Relaxed structures: CO2

In CO2, every O atom was replaced by S, Se or Te. Each began in the structure of CO2, and the atoms and the lattice relaxed within its symmetry.

CO2 (P42/mnm), relaxed in PBEsol+D3(BJ) (GPAW):
{"group": "P4_2/mnm", "cell": {"a": 4.385, "c": 4.576}, "sites": [["C", "2a", 0, 0, 0], ["O", "4f", 0.1884, 0.1884, 0]]}

CO2 (P42/mnm), relaxed in LDA (SIESTA):
{"group": "P4_2/mnm", "cell": {"a": 4.044, "c": 4.166}, "sites": [["C", "2a", 0, 0, 0], ["O", "4f", 0.2064, 0.2064, 0]]}

CTe2 (P42/mnm), unstable to distortion according to a learned potential, relaxed in PBEsol+D3(BJ) (GPAW):
{"group": "P4_2/mnm", "cell": {"a": 6.322, "c": 4.346}, "sites": [["C", "2a", 0, 0, 0], ["Te", "4f", 0.2139, 0.2139, 0]]}
